Relaxed structures: Co3NiSi8

One point defect at a time was put into Co3NiSi8: Si vacancy; Ni-on-Si antisite; Co vacancy. The perfect cell has 24 atoms. Its lattice was held, and the atoms relaxed.

A neutral Ni-on-Si antisite in Co3NiSi8 (Pm-3m), 24-atom cell, relaxed in r2SCAN (VASP):
{"group": "R3m", "cell": {"a": 7.526, "c": 18.435}, "sites": [["Co", "9b", 0.0012, 0.5006, 0.7502], ["Co", "9b", 0.0025, 0.5013, 0.2504], ["Ni", "3a", 0, 0, 0.2501], ["Ni", "3a", 0, 0, 0.7486], ["Ni", "3a", 0, 0, 0.8749], ["Si", "3a", 0, 0, 0.1238], ["Si", "3a", 0, 0, 0.3763], ["Si", "3a", 0, 0, 0.6234], ["Si", "9b", 0.0007, 0.5004, 0.1258], ["Si", "9b", 0.0047, 0.5024, 0.625], ["Si", "9b", 0.168, 0.3361, 0.208], ["Si", "9b", 0.1683, 0.3366, 0.7082]]}

A neutral Ni-on-Si antisite in Co3NiSi8 (Pm-3m), 24-atom cell, relaxed in PBEsol (VASP):
{"group": "R3m", "cell": {"a": 7.528, "c": 18.441}, "sites": [["Co", "9b", 0.0012, 0.5006, 0.7502], ["Co", "9b", 0.0037, 0.5018, 0.2506], ["Ni", "3a", 0, 0, 0.2502], ["Ni", "3a", 0, 0, 0.7481], ["Ni", "3a", 0, 0, 0.8749], ["Si", "3a", 0, 0, 0.124], ["Si", "3a", 0, 0, 0.3763], ["Si", "3a", 0, 0, 0.6235], ["Si", "9b", 0.0063, 0.5031, 0.6247], ["Si", "9b", 0.1671, 0.3342, 0.4594], ["Si", "9b", 0.1681, 0.3361, 0.208], ["Si", "9b", 0.1683, 0.3365, 0.7082]]}
